Relaxed structures: PtS2

In PtS2, every S atom was replaced by Se or Te. Each began in the structure of PtS2, and the atoms and the lattice relaxed within its symmetry.

PtS2 (P21/c), relaxed in r2SCAN+rVV10 (VASP):
{"group": "P2_1/c", "cell": {"a": 4.003, "b": 5.418, "c": 5.528, "beta": 102.59}, "sites": [["Pt", "2a", 0, 0, 0], ["S", "4e", 0.1641, 0.1057, 0.6384]]}

PtS2 (P21/c), relaxed in rev-vdW-DF2 (VASP):
{"group": "P2_1/c", "cell": {"a": 3.971, "b": 5.432, "c": 5.55, "beta": 102.97}, "sites": [["Pt", "2a", 0, 0, 0], ["S", "4e", 0.171, 0.1053, 0.6401]]}

PtS2 (P21/c), relaxed in vdW-DF3-opt2 (Quantum ESPRESSO):
{"group": "P2_1/c", "cell": {"a": 3.954, "b": 5.43, "c": 5.549, "beta": 103.19}, "sites": [["Pt", "2a", 0, 0, 0], ["S", "4e", 0.1718, 0.1057, 0.641]]}

PtS2 (P21/c), relaxed in optB88-vdW (SIESTA):
{"group": "P2_1/c", "cell": {"a": 3.958, "b": 5.469, "c": 5.609, "beta": 104.07}, "sites": [["Pt", "2a", 0, 0, 0], ["S", "4e", 0.1809, 0.1036, 0.6433]]}

PtSe2 (P21/c), relaxed in r2SCAN+rVV10 (VASP):
{"group": "P2_1/c", "cell": {"a": 4.199, "b": 5.678, "c": 5.861, "beta": 105.09}, "sites": [["Pt", "2a", 0, 0, 0], ["Se", "4e", 0.1877, 0.1103, 0.6554]]}

PtSe2 (P21/c), relaxed in rev-vdW-DF2 (VASP):
{"group": "P2_1/c", "cell": {"a": 4.134, "b": 5.706, "c": 5.894, "beta": 106.98}, "sites": [["Pt", "2a", 0, 0, 0], ["Se", "4e", 0.2001, 0.1094, 0.6612]]}

PtTe2 (P21/c), relaxed in r2SCAN+rVV10 (VASP):
{"group": "P2_1/c", "cell": {"a": 4.06, "b": 6.355, "c": 6.485, "beta": 116.65}, "sites": [["Pt", "2a", 0, 0, 0], ["Te", "4e", 0.2711, 0.1217, 0.7138]]}

PtTe2 (P21/c), relaxed in rev-vdW-DF2 (VASP):
{"group": "P2_1/c", "cell": {"a": 4.071, "b": 6.384, "c": 6.506, "beta": 116.59}, "sites": [["Pt", "2a", 0, 0, 0], ["Te", "4e", 0.275, 0.1217, 0.7141]]}

PtTe2 (P21/c), relaxed in vdW-DF3-opt2 (Quantum ESPRESSO):
{"group": "P2_1/c", "cell": {"a": 4.077, "b": 6.384, "c": 6.505, "beta": 116.42}, "sites": [["Pt", "2a", 0, 0, 0], ["Te", "4e", 0.275, 0.121, 0.7123]]}

PtTe2 (P21/c), relaxed in optB88-vdW (SIESTA):
{"group": "P2_1/c", "cell": {"a": 4.135, "b": 6.529, "c": 6.689, "beta": 117.6}, "sites": [["Pt", "2a", 0, 0, 0], ["Te", "4e", 0.2663, 0.123, 0.7147]]}
